Crystal record: In3Al2BAs6 (Cm)

In3Al2BAs6 was modelled from InGaAs2 (R3m; itself made from InAs by substitution) by replacing Ga by B, then replacing 66.7% of the B by Al in an ordered pattern.

How was it computed?
We optimised the atoms and lattice with plane-wave LDA in GPAW, keeping the symmetry. For comparison we relaxed it with the machine-learned potential MACE-MPA-0.

Computing times, on virtual CPUs of a shared server
Method | k-points | One run
LDA (GPAW) | 6×6×5 | 5.3 min on 8 CPUs
MACE-MPA-0 | n/a | under 1 s on 1 CPU
One run is the wall time to compute the 12-atom cell from scratch, at fixed geometry with those k-points, plus any analysis of its bands, orbitals and charges, which differs between methods.

What does the calculation predict?
Property | Method and value
Band gap (eV) | LDA gives 0.30
Formation energy (eV/atom) | LDA gives −0.141, MACE-MPA-0 gives −0.132
Volume per atom (Å³) | LDA gives 22.88, MACE-MPA-0 gives 24.70
Bulk modulus (GPa) | MACE-MPA-0 gives 61

In LDA the gap is direct in this ordered cell; the valence edge is mainly As p.

What is known of its stability?
At 0 K, MACE-MPA-0 finds no imaginary vibration at the zone centre. Its LDA energy of mixing from InBAs2 and InAlAs2 in the R3m structure is −12 meV/atom.

Where are the atoms?
The crystal is monoclinic (Cm). Its primitive cell in extended XYZ format, in Å:
12
Lattice="-0.0071 6.9436 -0.0033 6.0098 -3.478 -0.0033 -1.9952 -1.1519 -6.5814" pbc="T T T"
Al 4.011 -2.33 -5.763
Al 1.993 1.165 -5.763
B -0.017 4.622 -5.777
As -1.789 5.636 -6.438
As 1.794 -1.28 -6.405
As -0.025 2.58 -6.438
As 4.057 -2.338 -3.369
As 2.009 1.208 -3.369
As -0.022 4.619 -3.683
In 4.03 0.011 -2.439
In 1.947 3.568 -2.449
In 0.059 -0.094 -2.446